Relaxed structures: Mo3InTe3

The amount of Se in Mo3InTe3 was varied, by putting it in place of one Te atom in cells of 28 and 14 atoms. In each cell the atoms and the lattice relaxed.

Se substituting for Te in Mo3InTe3 (P63/m), 8.33% Se, relaxed in PBE:
28
Lattice="0 0 -9.1897 -4.7967 -8.3719 0 -9.5972 0.0022 0" pbc="T T T"
Te -8.04 -7.9 -8.036
Mo -5.36 -6.956 -8.04
Te -12.348 -5.815 -8.043
Te -8.38 -3.05 -8.04
In -4.779 -2.75 -8.031
Mo -0.942 -1.211 -8.044
Mo -8.072 -0.222 -8.021
Mo -6.313 -8.158 -5.744
Mo -13.443 -7.173 -5.744
In -9.535 -5.499 -5.744
Te -5.995 -5.329 -5.744
Te -2.037 -2.572 -5.744
Mo -9.026 -1.425 -5.744
Se -6.607 -0.451 -5.744
Te -8.04 -7.9 -3.451
In -4.779 -2.75 -3.456
Mo -8.072 -0.222 -3.466
Mo -5.36 -6.956 -3.447
Te -12.348 -5.815 -3.444
Te -8.38 -3.05 -3.447
Mo -0.942 -1.211 -3.443
Mo -6.311 -8.161 -1.149
Mo -13.438 -7.18 -1.149
In -9.571 -5.586 -1.149
Te -5.991 -5.333 -1.149
Te -2.031 -2.578 -1.149
Mo -9.019 -1.426 -1.149
Te -6.354 -0.495 -1.149

Se substituting for Te in Mo3InTe3 (P63/m), 16.7% Se, relaxed in PBE:
14
Lattice="0 0 -4.5875 -4.746 -8.3686 0 -9.4892 -0.0017 0" pbc="T T T"
Te -7.984 -7.882 -3.441
Mo -5.283 -6.958 -3.441
Te -12.156 -5.847 -3.441
Te -8.283 -3.072 -3.441
In -4.762 -2.646 -3.441
Mo -0.943 -1.207 -3.441
Mo -7.948 -0.253 -3.441
Mo -6.252 -8.149 -1.147
Mo -13.258 -7.201 -1.147
In -9.43 -5.532 -1.147
Te -5.896 -5.327 -1.147
Te -2.043 -2.573 -1.147
Mo -8.922 -1.443 -1.147
Se -6.487 -0.502 -1.147
